Tetragonal Sr3LaFe4C4 from first principles

Sr3LaFe4C4 was built from CaFeC (P4/nmm) by replacing 25% of the Ca by La in an ordered pattern, then replacing Ca by Sr.

How was it computed?
Structure relaxed by PBEsol in a DFT program. Relaxed separately: the hybrid HSE06, the machine-learned potential MACE-MPA-0 and r2SCAN.

Computing times, on virtual CPUs of a shared AMD EPYC server
Method | k-points | One run
PBEsol | 6×6×6 | 57 s on 1 CPU
r2SCAN | 6×6×6 | 66 s on 1 CPU
HSE06 | 6×6×6 | 65 s on 8 CPUs
HISS | 6×6×6 | 91 s on 8 CPUs
MACE-MPA-0 | n/a | under 1 s on 1 CPU
One run is the wall time to compute the 12-atom cell from scratch, at fixed geometry with those k-points, plus any analysis of its bands, orbitals and charges, which differs between methods.

The properties listed below are for a state with no moment on Fe. The formation energy's elemental references include diamond-cubic C. HSE06 tends to make a metal's bands too wide and its moments too large, so a GGA is often nearer to measurement. The density of states is a broadened average over interpolated bands, and can be 20% or more from the value at the Fermi level itself.

Where are the atoms?
Tetragonal, I4mm (No. 107), with a = 4.912 Å, c = 17.238 Å
C 2a (0, 0, 0.2020), 2a (0, 0, 0.7050), 4b (0, 1/2, 0.3001)
La 2a (0, 0, 0.8823)
Sr 2a (0, 0, 0.3989), 4b (0, 1/2, 0.1045)
Fe 8c (0.248, 0.248, 0.2506)

What does the calculation predict?
Property | PBEsol | HSE06 | MACE-MPA-0 | r2SCAN
Formation energy (eV/atom) | −0.152 | 0.399 | −0.098 | 0.022
Volume per atom (Å³) | 17.33 | 17.80 | 18.29 | 17.86
Bulk modulus (GPa) | 63 | n/a | 62 | 67
Density of states within 0.4 eV of E_F (states/eV per atom) | 0.79 | 0.39 | n/a | 0.72
Shear modulus (GPa) | 33 | n/a | 35 | 31
Highest phonon at Γ (cm⁻¹) | 629 | n/a | 476 | 628

It has no band gap in PBEsol. It has none in HSE06 or HISS either.

What is known of its stability?
At 0 K, PBEsol finds no imaginary vibration at the zone centre.